Relaxed structures: KLi2F3

In KLi2F3, every Li atom was replaced by Rb or Cs. Each began in the structure of KLi2F3, and the atoms and the lattice relaxed within its symmetry.

KLi2F3 (I4/mmm), relaxed in HSE06 (VASP):
{"group": "I4/mmm", "cell": {"a": 3.784, "c": 9.777}, "sites": [["F", "2b", 0, 0, 0.5], ["F", "4d", 0, 0.5, 0.25], ["K", "2a", 0, 0, 0], ["Li", "4e", 0, 0, 0.3077]]}

KLi2F3 (I4/mmm), relaxed in PBEsol (VASP):
{"group": "I4/mmm", "cell": {"a": 3.762, "c": 9.713}, "sites": [["F", "2b", 0, 0, 0.5], ["F", "4d", 0, 0.5, 0.25], ["K", "2a", 0, 0, 0], ["Li", "4e", 0, 0, 0.3074]]}

KLi2F3 (I4/mmm), relaxed in r2SCAN (VASP):
{"group": "I4/mmm", "cell": {"a": 3.754, "c": 9.604}, "sites": [["F", "2b", 0, 0, 0.5], ["F", "4d", 0, 0.5, 0.25], ["K", "2a", 0, 0, 0], ["Li", "4e", 0, 0, 0.3064]]}

KLi2F3 (I4/mmm), relaxed in LDA (GPAW):
{"group": "I4/mmm", "cell": {"a": 3.69, "c": 9.479}, "sites": [["F", "2b", 0, 0, 0.5], ["F", "4d", 0, 0.5, 0.25], ["K", "2a", 0, 0, 0], ["Li", "4e", 0, 0, 0.3066]]}

KLi2F3 (I4/mmm), relaxed in MS1 (VASP):
{"group": "I4/mmm", "cell": {"a": 3.778, "c": 9.715}, "sites": [["F", "2b", 0, 0, 0.5], ["F", "4d", 0, 0.5, 0.25], ["K", "2a", 0, 0, 0], ["Li", "4e", 0, 0, 0.3087]]}

KRb2F3 (I4/mmm), unstable to distortion according to a learned potential, relaxed in PBEsol (VASP):
{"group": "I4/mmm", "cell": {"a": 4.811, "c": 14.833}, "sites": [["F", "2b", 0, 0, 0.5], ["F", "4d", 0, 0.5, 0.25], ["K", "2a", 0, 0, 0], ["Rb", "4e", 0, 0, 0.3186]]}

KRb2F3 (I4/mmm), unstable to distortion according to a learned potential, relaxed in r2SCAN (VASP):
{"group": "I4/mmm", "cell": {"a": 4.835, "c": 14.956}, "sites": [["F", "2b", 0, 0, 0.5], ["F", "4d", 0, 0.5, 0.25], ["K", "2a", 0, 0, 0], ["Rb", "4e", 0, 0, 0.319]]}

KRb2F3 (I4/mmm), unstable to distortion according to a learned potential, relaxed in LDA (GPAW) (doubtful: it relaxed to a cell whose proportions differ from the given one's by over 8%):
{"group": "I4/mmm", "cell": {"a": 4.523, "c": 15.158}, "sites": [["F", "2b", 0, 0, 0.5], ["F", "4d", 0, 0.5, 0.25], ["K", "2a", 0, 0, 0], ["Rb", "4e", 0, 0, 0.3248]]}

KRb2F3 (I4/mmm), unstable to distortion according to a learned potential, relaxed in MS1 (VASP):
{"group": "I4/mmm", "cell": {"a": 4.912, "c": 14.951}, "sites": [["F", "2b", 0, 0, 0.5], ["F", "4d", 0, 0.5, 0.25], ["K", "2a", 0, 0, 0], ["Rb", "4e", 0, 0, 0.3177]]}

KCs2F3 (I4/mmm), unstable to distortion according to a learned potential, relaxed in PBEsol (VASP) (doubtful: two programs disagree under PBEsol):
{"group": "I4/mmm", "cell": {"a": 4.485, "c": 18.412}, "sites": [["Cs", "4e", 0, 0, 0.3305], ["F", "2b", 0, 0, 0.5], ["F", "4d", 0, 0.5, 0.25], ["K", "2a", 0, 0, 0]]}

KCs2F3 (I4/mmm), unstable to distortion according to a learned potential, relaxed in r2SCAN (VASP) (doubtful: two programs disagree under PBEsol):
{"group": "I4/mmm", "cell": {"a": 4.467, "c": 18.82}, "sites": [["Cs", "4e", 0, 0, 0.3315], ["F", "2b", 0, 0, 0.5], ["F", "4d", 0, 0.5, 0.25], ["K", "2a", 0, 0, 0]]}

KCs2F3 (I4/mmm), unstable to distortion according to a learned potential, relaxed in LDA (GPAW) (doubtful: it relaxed to a cell whose proportions differ from the given one's by over 8%):
{"group": "I4/mmm", "cell": {"a": 4.16, "c": 18.48}, "sites": [["Cs", "4e", 0, 0, 0.3355], ["F", "2b", 0, 0, 0.5], ["F", "4d", 0, 0.5, 0.25], ["K", "2a", 0, 0, 0]]}

KCs2F3 (I4/mmm), unstable to distortion according to a learned potential, relaxed in MS1 (VASP):
{"group": "I4/mmm", "cell": {"a": 4.635, "c": 18.444}, "sites": [["Cs", "4e", 0, 0, 0.3292], ["F", "2b", 0, 0, 0.5], ["F", "4d", 0, 0.5, 0.25], ["K", "2a", 0, 0, 0]]}
